Relaxed structures: Te

Films of Te with (111) faces were cut to different thicknesses. Each has the bulk's composition, and bare surfaces. The in-plane lattice was held at the bulk's, and all atoms relaxed.

The (111) surface of Te (Pm-3m), 3.6 Å film, relaxed in PBEsol (VASP):
2
Lattice="4.4547 0 0 -2.2273 3.8579 0 0 0 14.8186" pbc="T T F"
Te 2.227 1.286 6.835
Te 0 0 7.983

The (111) surface of Te (Pm-3m), 7.3 Å film, relaxed in PBEsol (VASP):
4
Lattice="4.4547 0 0 -2.2273 3.8579 0 0 0 18.4559" pbc="T T F"
Te 2.227 1.286 6.857
Te 0 0 8.401
Te 0 2.572 10.055
Te 2.227 1.286 11.599

The (111) surface of Te (Pm-3m), 10.9 Å film, relaxed in PBEsol (VASP):
6
Lattice="4.4547 0 0 -2.2273 3.8579 0 0 0 22.0931" pbc="T T F"
Te 2.227 1.286 6.482
Te 0 0 8.167
Te 0 2.572 9.858
Te 2.227 1.286 12.235
Te 0 0 13.926
Te 0 2.572 15.611

The (111) surface of Te (Pm-3m), 14.5 Å film, relaxed in PBEsol (VASP):
8
Lattice="4.4547 0 0 -2.2273 3.8579 0 0 0 25.7304" pbc="T T F"
Te 2.227 1.286 6.735
Te 0 0 8.314
Te 0 2.572 10.079
Te 2.227 1.286 12.024
Te 0 0 13.707
Te 0 2.572 15.651
Te 2.227 1.286 17.416
Te 0 0 18.995
